Crystal record: CoAuInSb (P2/m)

This crystal was built from CoAuInSb (Pmn21; itself made from NiGe by substitution) by rearranging the In and Sb atoms into a pattern of space group Pm.

How was it computed?
r2SCAN: meta-GGA DFT (VASP), gave the structure
MN12-SX: hybrid DFT (VASP), at the r2SCAN geometry
PBEsol: plane-wave DFT (VASP), relaxed for itself
SevenNet-0: machine-learned potential, relaxed for itself

Computing times, on virtual CPUs of a shared Intel Xeon server
Method | k-points | One run
r2SCAN (VASP) | 7×9×5 | not given
r2SCAN (GPAW) | 7×9×5 | 4.4 min on 8 CPUs
PBEsol (VASP) | 7×9×5 | not given
mBEEF (VASP) | 7×9×5 | not given
MN12-SX (VASP) | 6×8×4 | not given
SevenNet-0 | n/a | under 1 s on 1 CPU
PBEsol+DMFT (w2dynamics) | 8×6×6 | not given
One run is the wall time to compute the 8-atom cell from scratch, at fixed geometry with those k-points, plus any analysis of its bands, orbitals and charges, which differs between methods. MN12-SX (VASP) takes its exact exchange from every second k-point along each axis. DMFT's k-points and times are for primitive cells, which can have fewer atoms, and one run covers its bands and all the iterations of its loop.

The properties listed below are for a state with no moment on Co. MN12-SX tends to make a metal's bands too wide and its moments too large, so a GGA is often nearer to measurement. MN12-SX is a screened hybrid meta-GGA of the Minnesota family, fitted to molecules and solids. The density of states is a broadened average over interpolated bands, and can be 20% or more from the value at the Fermi level itself.

What does the calculation predict?
Property | r2SCAN | MN12-SX | PBEsol | SevenNet-0
Formation energy (eV/atom) | 0.020 | n/a | −0.039 | −0.013
Volume per atom (Å³) | 19.74 | n/a | 19.31 | 20.22
Bulk modulus (GPa) | n/a | n/a | n/a | 83
Density of states at E_F (states/eV per atom) | 0.49 | 0.25 | 0.53 | n/a

It has no band gap in r2SCAN, and the states at the Fermi level are mainly Co d. It has none in MN12-SX either. Dynamical mean-field theory (PBEsol+DMFT in w2dynamics; U = 7.3 eV and J = 0.88 eV on Co d; a static U of 2 eV on Sb p) describes the paramagnet at 600 K. Such results depend on U and J, and some true Mott insulators stay metals. The paramagnet is a Fermi liquid. It has a mass enhancement of 1.4 and no large unscreened d moment.

What is known of its stability?
At 0 K, SevenNet-0 finds a vibration that is very soft or unstable.

Where are the atoms?
data_CoAuInSb
_symmetry_space_group_name_H-M 'P2/m'
_symmetry_Int_Tables_number 10
_cell_length_a 5.303
_cell_length_b 4.053
_cell_length_c 7.36
_cell_angle_alpha 90
_cell_angle_beta 93.53
_cell_angle_gamma 90
loop_
_atom_site_label
_atom_site_fract_x
_atom_site_fract_y
_atom_site_fract_z
Co1 0 0.5 0
Co2 0.5 0 0.5
In1 0.7848 0 0.1617
Sb1 0.2824 0.5 0.3264
Au1 0 0 0.5
Au2 0.5 0.5 0